Relaxed structures: Ga2In2P3As

The In and Ga atoms of Ga2In2P3As were arranged in different patterns on the sites that they share. All patterns used one cell of 16 atoms with 8 of these sites, and the atoms and the lattice relaxed.

Ga2In2P3As (Cc), relaxed in HSE06 (VASP):
{"group": "Cc", "cell": {"a": 14.001, "b": 8.113, "c": 8.103, "beta": 125.23}, "sites": [["As", "4a", 0.3751, 0.2591, 0.1349], ["Ga", "4a", 0.002, 0.2496, 0.0061], ["Ga", "4a", 0.2484, 0.4962, 0.498], ["In", "4a", 0.0019, 0.2512, 0.4978], ["In", "4a", 0.2484, 0.0042, 0.4981], ["P", "4a", 0.1197, 0.01, 0.12], ["P", "4a", 0.1295, 0.4906, 0.1297], ["P", "4a", 0.375, 0.2596, 0.6155]]}

Ga2In2P3As (Cc), relaxed in PBEsol (VASP):
{"group": "Cc", "cell": {"a": 13.969, "b": 8.093, "c": 8.082, "beta": 125.21}, "sites": [["As", "4a", 0.3751, 0.2596, 0.1357], ["Ga", "4a", 0.0022, 0.2504, 0.0067], ["Ga", "4a", 0.2481, 0.4962, 0.4976], ["In", "4a", 0.002, 0.2509, 0.4977], ["In", "4a", 0.2485, 0.0046, 0.498], ["P", "4a", 0.1193, 0.0113, 0.1194], ["P", "4a", 0.1298, 0.4903, 0.13], ["P", "4a", 0.375, 0.2606, 0.6149]]}

Ga2In2P3As (Cc), relaxed in r2SCAN (VASP):
{"group": "Cc", "cell": {"a": 14.012, "b": 8.119, "c": 8.108, "beta": 125.22}, "sites": [["As", "4a", 0.3751, 0.2596, 0.1357], ["Ga", "4a", 0.0021, 0.2501, 0.0065], ["Ga", "4a", 0.2485, 0.4963, 0.4979], ["In", "4a", 0.0018, 0.2507, 0.4978], ["In", "4a", 0.2484, 0.0044, 0.4979], ["P", "4a", 0.1193, 0.0114, 0.1194], ["P", "4a", 0.1298, 0.4905, 0.13], ["P", "4a", 0.375, 0.2605, 0.6148]]}

Ga2In2P3As (I-4m2), relaxed in HSE06 (VASP):
{"group": "I-4m2", "cell": {"a": 8.116, "c": 11.476}, "sites": [["As", "4f", 0, 0.5, 0.0092], ["Ga", "8i", 0, 0.2471, 0.3727], ["In", "8i", 0, 0.2469, 0.8721], ["P", "2a", 0, 0, 0], ["P", "2b", 0, 0, 0.5], ["P", "8h", 0.24, 0.26, 0.25]]}

Ga2In2P3As (I-4m2), relaxed in PBEsol (VASP):
{"group": "I-4m2", "cell": {"a": 8.086, "c": 11.434}, "sites": [["As", "4e", 0, 0, 0.2595], ["Ga", "8i", 0, 0.2533, 0.6228], ["In", "8i", 0, 0.253, 0.1217], ["P", "2c", 0, 0.5, 0.25], ["P", "2d", 0, 0.5, 0.75], ["P", "8g", 0.2394, 0.2394, 0.5]]}

Ga2In2P3As (I-4m2), relaxed in r2SCAN (VASP):
{"group": "I-4m2", "cell": {"a": 8.113, "c": 11.472}, "sites": [["As", "4f", 0, 0.5, 0.0096], ["Ga", "8i", 0, 0.2472, 0.3726], ["In", "8i", 0, 0.247, 0.872], ["P", "2a", 0, 0, 0], ["P", "2b", 0, 0, 0.5], ["P", "8h", 0.2395, 0.2605, 0.25]]}
